Orthorhombic Ga6AlSb7 from first principles

The starting structure is that of GaSb (F-43m), with 1/7 of the Ga replaced by Al in one ordered arrangement.

How was it computed?
r2SCAN: meta-GGA DFT (VASP), gave the structure
PBEsol: plane-wave DFT (VASP), relaxed for itself
MACE-MPA-0: machine-learned potential, relaxed for itself

Computing times, on virtual CPUs of a shared Intel Xeon server
Method | k-points | One run
r2SCAN (VASP) | 6×6×6 | 4.1 min on 8 CPUs
PBEsol (VASP) | 6×6×6 | 2.2 min on 6 CPUs
MACE-MPA-0 | n/a | under 1 s on 1 CPU
One run is the wall time to compute the 14-atom cell from scratch, at fixed geometry with those k-points, plus any analysis of its bands, orbitals and charges, which differs between methods.

Where are the atoms?
The crystal is orthorhombic (Imm2). Its primitive cell in POSCAR format:
Ga6AlSb7
1.0
0 -4.3474 0
0 0 6.1341
-15.2002 2.1737 3.067
Al Ga Sb
1 6 7
Direct
0.5 0.4991 0
0.2142 0.7858 0.4284
0.7858 0.2142 0.5716
0.3567 0.6436 0.7134
0.9281 0.0716 0.8563
0.0719 0.9279 0.1437
0.6433 0.3571 0.2866
0.7145 0.5361 0.429
0.2855 0.9651 0.571
0.857 0.394 0.714
0.4281 0.8222 0.8562
0 0.2472 0
0.5719 0.6784 0.1438
0.143 0.108 0.286

Al has 4 Sb at 2.67 Å; Ga has 4 Sb at 2.65 to 2.66 Å.

What is known of its stability?
At 0 K, MACE-MPA-0 finds no imaginary vibration in a supercell of 56 atoms.

What does the calculation predict?
Property | r2SCAN | PBEsol | MACE-MPA-0
Band gap (eV) | 0.57 | 0.18 | n/a
Formation energy (eV/atom) | −0.233 | −0.117 | −0.163
Volume per atom (Å³) | 28.95 | 28.66 | 29.83
Bulk modulus (GPa) | n/a | n/a | 50
Harmonic-mean electron mass (m_e) | 0.033 | n/a | n/a
Harmonic-mean hole mass (m_e) | 0.08 | n/a | n/a

In r2SCAN the gap is direct; the valence edge is mainly Sb p; the conduction edge is mainly Ga s and Sb s.